Trigonal Lu2AsTe from first principles

Lu2AsTe was modelled from Sc2AsTe (R3m) by replacing Sc by Lu.

How was it computed?
Our DFT code relaxed the cell in r2SCAN, with our DFT code's soft PAW datasets, plane waves to 500 eV, Gaussian smearing of 0.1 eV. A copy was also relaxed with PBEsol (our DFT code).

Computing times, on virtual CPUs of a shared AMD EPYC server
Method | k-points | One run
r2SCAN (our DFT code) | 11×11×11 | 1.9 min on 1 CPU
PBEsol (our DFT code) | 11×11×11 | 75 s on 1 CPU
SCAN+rVV10 (VASP) | 11×11×11 | not given
r2SCAN+SOC (our DFT code) | 11×11×11 | 2.5 min on 2 CPUs
HSE06 (our DFT code) | 9×9×9 | 64 s on 8 CPUs
One run is the wall time to compute the 4-atom cell from scratch, at fixed geometry with those k-points, plus any analysis of its bands, orbitals and charges, which differs between methods.

The plasma energy is the unscreened one, from the bands' slopes on the Fermi surface, which was sampled on a fine grid of its own, and not on the k-mesh. It is not the plasmon's energy, which is shifted by transitions between bands. Among metals that have been measured, Drude fits to optical data mostly come within 10% of such values for simple and noble metals. They are up to about 40% lower for transition metals and their compounds, and lower still for strongly correlated ones. The mean over directions is a root mean square, and can be far from the value in any one direction: here the values in the basal plane and along c differ by a factor of up to 2.5. The resistivity is only the part that phonons cause in a perfect, ordered crystal, by the Boltzmann equation with harmonic phonons and no thermal expansion. In tests, half of 74 compounds measured 1.1 to 2 times r2SCAN's value, or 1.2 to 2.1 times PBEsol's, in part from their defects. A quarter measured more, carbides often several times as much, and a few about a third less than was computed. The mean over directions is the inverse of the mean conductivity, and is near a polycrystal's value.

Where are the atoms?
The crystal is trigonal (R3m). Its primitive cell in extended XYZ format, in Å:
4
Lattice="4.0426 0 0 -2.0213 -3.501 0 0 2.334 -7.1234" pbc="T T T"
Lu 0 0 0
Lu 0 0 -4.069
As 2.021 1.167 -5.544
Te 2.021 -1.167 -2.053

What is known of its stability?
At 0 K, r2SCAN finds no imaginary vibration in a supercell of 256 atoms.

What does the calculation predict?
Formation energy (eV/atom): r2SCAN gives −1.540, PBEsol gives −1.355
Volume per atom (Å³): r2SCAN gives 25.20, PBEsol gives 24.34
Resistivity from phonons at 300 K (mean over directions), in μΩ cm: r2SCAN gives 46.9, PBEsol gives 33.6
Drude plasma energy (mean over directions), in eV: r2SCAN gives 3.16, PBEsol gives 3.19

It has no band gap in r2SCAN, and the states at the Fermi level are mainly Lu d. It has none in HSE06 either.